Relaxed structures: Sc5Si2Bi

In Sc5Si2Bi, one Si atom in 8 was replaced by Zn or Sb. All runs used one cell of 32 atoms, in which the atoms and the lattice relaxed.

Sc5Si2Bi (Fmmm), relaxed in r2SCAN+SOC:
{"group": "Fmmm", "cell": {"a": 10.348, "b": 10.362, "c": 12.705}, "sites": [["Bi", "8f", 0.25, 0.25, 0.25], ["Sc", "8e", 0.25, 0.25, 0], ["Sc", "16m", 0, 0.1539, 0.1386], ["Sc", "16n", 0.1545, 0, 0.3618], ["Si", "8g", 0.1451, 0, 0], ["Si", "8h", 0, 0.1456, 0.5]]}

Zn substituting for Si in Sc5Si2Bi (Fmmm), 1 in 8, relaxed in r2SCAN:
{"group": "Cmm2", "cell": {"a": 10.426, "b": 12.674, "c": 10.353}, "sites": [["Bi", "4c", 0.25, 0.25, 0.0021], ["Bi", "4c", 0.25, 0.25, 0.4983], ["Sc", "4d", 0.2466, 0, 0.0008], ["Sc", "4d", 0.249, 0, 0.4995], ["Sc", "4e", 0, 0.1394, 0.5952], ["Sc", "4e", 0, 0.1425, 0.9044], ["Sc", "4e", 0, 0.3643, 0.4049], ["Sc", "4e", 0, 0.3649, 0.0974], ["Sc", "8f", 0.1518, 0.139, 0.2498], ["Sc", "8f", 0.1578, 0.3608, 0.7492], ["Si", "2a", 0, 0, 0.1029], ["Si", "2a", 0, 0, 0.3962], ["Si", "2b", 0, 0.5, 0.6109], ["Si", "4d", 0.1426, 0, 0.7503], ["Si", "4d", 0.1492, 0.5, 0.2496], ["Zn", "2b", 0, 0.5, 0.8893]]}

Zn substituting for Si in Sc5Si2Bi (Fmmm), 1 in 8, relaxed in PBEsol:
{"group": "Cmm2", "cell": {"a": 10.27, "b": 12.612, "c": 10.22}, "sites": [["Bi", "4c", 0.25, 0.25, 0.0016], ["Bi", "4c", 0.25, 0.25, 0.4982], ["Sc", "4d", 0.2462, 0, 0.0012], ["Sc", "4d", 0.2489, 0, 0.4996], ["Sc", "4e", 0, 0.1404, 0.5921], ["Sc", "4e", 0, 0.1436, 0.9076], ["Sc", "4e", 0, 0.363, 0.4074], ["Sc", "4e", 0, 0.3637, 0.0958], ["Sc", "8f", 0.1547, 0.1399, 0.2495], ["Sc", "8f", 0.1609, 0.3606, 0.7488], ["Si", "2a", 0, 0, 0.1078], ["Si", "2a", 0, 0, 0.3914], ["Si", "2b", 0, 0.5, 0.6136], ["Si", "4d", 0.1366, 0, 0.7506], ["Si", "4d", 0.1453, 0.5, 0.2499], ["Zn", "2b", 0, 0.5, 0.8856]]}

Zn substituting for Si in Sc5Si2Bi (Fmmm), 1 in 8, relaxed in r2SCAN+SOC:
{"group": "Cmm2", "cell": {"a": 10.429, "b": 12.648, "c": 10.358}, "sites": [["Bi", "4c", 0.25, 0.25, 0.0021], ["Bi", "4c", 0.25, 0.25, 0.4983], ["Sc", "4d", 0.2467, 0, 0.0008], ["Sc", "4d", 0.249, 0, 0.4995], ["Sc", "4e", 0, 0.1395, 0.5956], ["Sc", "4e", 0, 0.1426, 0.904], ["Sc", "4e", 0, 0.3642, 0.4046], ["Sc", "4e", 0, 0.3648, 0.0978], ["Sc", "8f", 0.1515, 0.1391, 0.2497], ["Sc", "8f", 0.1574, 0.3608, 0.7492], ["Si", "2a", 0, 0, 0.1024], ["Si", "2a", 0, 0, 0.3967], ["Si", "2b", 0, 0.5, 0.6104], ["Si", "4d", 0.143, 0, 0.7503], ["Si", "4d", 0.1497, 0.5, 0.2496], ["Zn", "2b", 0, 0.5, 0.8898]]}

Zn substituting for Si in Sc5Si2Bi (Fmmm), 1 in 8, relaxed in HISS:
{"group": "Cmm2", "cell": {"a": 10.476, "b": 12.53, "c": 10.399}, "sites": [["Bi", "4c", 0.25, 0.25, 0.0025], ["Bi", "4c", 0.25, 0.25, 0.4982], ["Sc", "4d", 0.2473, 0, 0.0009], ["Sc", "4d", 0.249, 0, 0.4994], ["Sc", "4e", 0, 0.1386, 0.5996], ["Sc", "4e", 0, 0.1416, 0.8996], ["Sc", "4e", 0, 0.3643, 0.4014], ["Sc", "4e", 0, 0.3645, 0.1012], ["Sc", "8f", 0.1487, 0.1385, 0.2499], ["Sc", "8f", 0.1535, 0.3605, 0.749], ["Si", "2a", 0, 0, 0.0983], ["Si", "2a", 0, 0, 0.4002], ["Si", "2b", 0, 0.5, 0.6068], ["Si", "4d", 0.1487, 0, 0.7497], ["Si", "4d", 0.1524, 0.5, 0.2498], ["Zn", "2b", 0, 0.5, 0.8949]]}

Zn substituting for Si in Sc5Si2Bi (Fmmm), 1 in 8, relaxed in HSE06:
{"group": "Cmm2", "cell": {"a": 10.469, "b": 12.568, "c": 10.402}, "sites": [["Bi", "4c", 0.25, 0.25, 0.0024], ["Bi", "4c", 0.25, 0.25, 0.4981], ["Sc", "4d", 0.2469, 0, 0.0009], ["Sc", "4d", 0.249, 0, 0.4994], ["Sc", "4e", 0, 0.1391, 0.5985], ["Sc", "4e", 0, 0.1423, 0.9007], ["Sc", "4e", 0, 0.364, 0.4021], ["Sc", "4e", 0, 0.3644, 0.1011], ["Sc", "8f", 0.1495, 0.1388, 0.2499], ["Sc", "8f", 0.1548, 0.3605, 0.7486], ["Si", "2a", 0, 0, 0.0991], ["Si", "2a", 0, 0, 0.3996], ["Si", "2b", 0, 0.5, 0.6072], ["Si", "4d", 0.1472, 0, 0.7499], ["Si", "4d", 0.1519, 0.5, 0.2497], ["Zn", "2b", 0, 0.5, 0.8941]]}

Sb substituting for Si in Sc5Si2Bi (Fmmm), 1 in 8, relaxed in r2SCAN:
{"group": "Cmm2", "cell": {"a": 10.329, "b": 12.723, "c": 10.519}, "sites": [["Bi", "4c", 0.25, 0.25, 0.4972], ["Bi", "4c", 0.25, 0.25, 0.9984], ["Sb", "2b", 0, 0.5, 0.9005], ["Sc", "4d", 0.2435, 0, 0.0037], ["Sc", "4d", 0.2499, 0, 0.5003], ["Sc", "4e", 0, 0.1387, 0.599], ["Sc", "4e", 0, 0.1389, 0.901], ["Sc", "4e", 0, 0.3506, 0.1101], ["Sc", "4e", 0, 0.3571, 0.4038], ["Sc", "8f", 0.1578, 0.1356, 0.25], ["Sc", "8f", 0.1592, 0.3594, 0.7426], ["Si", "2a", 0, 0, 0.1033], ["Si", "2a", 0, 0, 0.3979], ["Si", "2b", 0, 0.5, 0.5972], ["Si", "4d", 0.1378, 0.5, 0.2514], ["Si", "4d", 0.1449, 0, 0.7503]]}

Sb substituting for Si in Sc5Si2Bi (Fmmm), 1 in 8, relaxed in PBEsol:
{"group": "Cmm2", "cell": {"a": 10.2, "b": 12.654, "c": 10.349}, "sites": [["Bi", "4c", 0.25, 0.25, 0.497], ["Bi", "4c", 0.25, 0.25, 0.9979], ["Sb", "2b", 0, 0.5, 0.8978], ["Sc", "4d", 0.2434, 0, 0.0034], ["Sc", "4d", 0.2496, 0, 0.5003], ["Sc", "4e", 0, 0.1396, 0.5952], ["Sc", "4e", 0, 0.1398, 0.905], ["Sc", "4e", 0, 0.3499, 0.1079], ["Sc", "4e", 0, 0.3567, 0.4064], ["Sc", "8f", 0.161, 0.1367, 0.2497], ["Sc", "8f", 0.1622, 0.3595, 0.7429], ["Si", "2a", 0, 0, 0.1091], ["Si", "2a", 0, 0, 0.3921], ["Si", "2b", 0, 0.5, 0.6008], ["Si", "4d", 0.1341, 0.5, 0.2514], ["Si", "4d", 0.1392, 0, 0.7502]]}

Sb substituting for Si in Sc5Si2Bi (Fmmm), 1 in 8, relaxed in r2SCAN+SOC:
{"group": "Cmm2", "cell": {"a": 10.326, "b": 12.694, "c": 10.527}, "sites": [["Bi", "4c", 0.25, 0.25, 0.4972], ["Bi", "4c", 0.25, 0.25, 0.9984], ["Sb", "2b", 0, 0.5, 0.9009], ["Sc", "4d", 0.2435, 0, 0.0037], ["Sc", "4d", 0.2498, 0, 0.5003], ["Sc", "4e", 0, 0.1389, 0.5997], ["Sc", "4e", 0, 0.1393, 0.9005], ["Sc", "4e", 0, 0.3502, 0.1107], ["Sc", "4e", 0, 0.3566, 0.4034], ["Sc", "8f", 0.1579, 0.1354, 0.25], ["Sc", "8f", 0.1591, 0.3595, 0.7424], ["Si", "2a", 0, 0, 0.1028], ["Si", "2a", 0, 0, 0.3985], ["Si", "2b", 0, 0.5, 0.5967], ["Si", "4d", 0.1374, 0.5, 0.2515], ["Si", "4d", 0.145, 0, 0.7504]]}

Sb substituting for Si in Sc5Si2Bi (Fmmm), 1 in 8, relaxed in HISS:
{"group": "Cmm2", "cell": {"a": 10.367, "b": 12.595, "c": 10.54}, "sites": [["Bi", "4c", 0.25, 0.25, 0.497], ["Bi", "4c", 0.25, 0.25, 0.9985], ["Sb", "2b", 0, 0.5, 0.9024], ["Sc", "4d", 0.244, 0, 0.0038], ["Sc", "4d", 0.25, 0, 0.5001], ["Sc", "4e", 0, 0.138, 0.603], ["Sc", "4e", 0, 0.1381, 0.8974], ["Sc", "4e", 0, 0.3513, 0.1128], ["Sc", "4e", 0, 0.3576, 0.4021], ["Sc", "8f", 0.1541, 0.1353, 0.2498], ["Sc", "8f", 0.1549, 0.358, 0.7417], ["Si", "2a", 0, 0, 0.0997], ["Si", "2a", 0, 0, 0.4017], ["Si", "2b", 0, 0.5, 0.5955], ["Si", "4d", 0.1426, 0.5, 0.2518], ["Si", "4d", 0.151, 0, 0.7507]]}

Sb substituting for Si in Sc5Si2Bi (Fmmm), 1 in 8, relaxed in HSE06:
{"group": "Cmm2", "cell": {"a": 10.357, "b": 12.642, "c": 10.538}, "sites": [["Bi", "4c", 0.25, 0.25, 0.497], ["Bi", "4c", 0.25, 0.25, 0.9982], ["Sb", "2b", 0, 0.5, 0.902], ["Sc", "4d", 0.2439, 0, 0.0039], ["Sc", "4d", 0.25, 0, 0.5003], ["Sc", "4e", 0, 0.1383, 0.602], ["Sc", "4e", 0, 0.1387, 0.8984], ["Sc", "4e", 0, 0.3505, 0.1123], ["Sc", "4e", 0, 0.3568, 0.4026], ["Sc", "8f", 0.1555, 0.1352, 0.2497], ["Sc", "8f", 0.1562, 0.3584, 0.7419], ["Si", "2a", 0, 0, 0.1004], ["Si", "2a", 0, 0, 0.4008], ["Si", "2b", 0, 0.5, 0.5957], ["Si", "4d", 0.1405, 0.5, 0.2518], ["Si", "4d", 0.1493, 0, 0.7507]]}
